Relaxed structures: Ga4Se3S

In Ga4Se3S, one S atom in 4 was replaced by As or Br. All runs used one cell of 32 atoms, in which the atoms and the lattice relaxed.

Ga4Se3S (P3m1), relaxed in PBE+D3(BJ) (GPAW):
{"group": "P3m1", "cell": {"a": 3.739, "c": 15.718}, "sites": [["Ga", "1a", 0, 0, 0.4196], ["Ga", "1a", 0, 0, 0.5753], ["Ga", "1b", "1/3", "2/3", 0.0831], ["Ga", "1b", "1/3", "2/3", 0.927], ["S", "1a", 0, 0, 0.149], ["Se", "1a", 0, 0, 0.8507], ["Se", "1c", "2/3", "1/3", 0.3432], ["Se", "1c", "2/3", "1/3", 0.652]]}

As substituting for S in Ga4Se3S (P3m1), 1 in 4, spin-polarized, relaxed in PBE+D3(BJ) (GPAW):
{"group": "P3m1", "cell": {"a": 7.538, "c": 15.412}, "sites": [["As", "1a", 0, 0, 0.8346], ["Ga", "1a", 0, 0, 0.423], ["Ga", "1a", 0, 0, 0.5819], ["Ga", "1c", "2/3", "1/3", 0.0761], ["Ga", "1c", "2/3", "1/3", 0.9167], ["Ga", "3d", 0.162, 0.3239, 0.9128], ["Ga", "3d", 0.1669, 0.3337, 0.073], ["Ga", "3d", 0.5001, 0.0002, 0.583], ["Ga", "3d", 0.5002, 0.0004, 0.4238], ["S", "3d", 0.0005, 0.5002, 0.8537], ["Se", "1a", 0, 0, 0.1504], ["Se", "1b", "1/3", "2/3", 0.3473], ["Se", "1b", "1/3", "2/3", 0.6594], ["Se", "3d", 0.0013, 0.5007, 0.1514], ["Se", "3d", 0.3323, 0.1661, 0.6592], ["Se", "3d", 0.3339, 0.167, 0.3466]]}

Br substituting for S in Ga4Se3S (P3m1), 1 in 4, spin-polarized, relaxed in PBE+D3(BJ) (GPAW):
{"group": "P3m1", "cell": {"a": 7.546, "c": 15.701}, "sites": [["Br", "1a", 0, 0, 0.8558], ["Ga", "1a", 0, 0, 0.4233], ["Ga", "1a", 0, 0, 0.5792], ["Ga", "1c", "2/3", "1/3", 0.0727], ["Ga", "1c", "2/3", "1/3", 0.9152], ["Ga", "3d", 0.0002, 0.5001, 0.5793], ["Ga", "3d", 0.1702, 0.3404, 0.0763], ["Ga", "3d", 0.1915, 0.3831, 0.9223], ["Ga", "3d", 0.5, 0.0001, 0.4232], ["S", "3d", 0.5016, 0.0031, 0.8472], ["Se", "1a", 0, 0, 0.1458], ["Se", "1b", "1/3", "2/3", 0.3474], ["Se", "1b", "1/3", "2/3", 0.6549], ["Se", "3d", 0.3331, 0.1665, 0.3475], ["Se", "3d", 0.3333, 0.1667, 0.6548], ["Se", "3d", 0.5019, 0.0038, 0.1514]]}
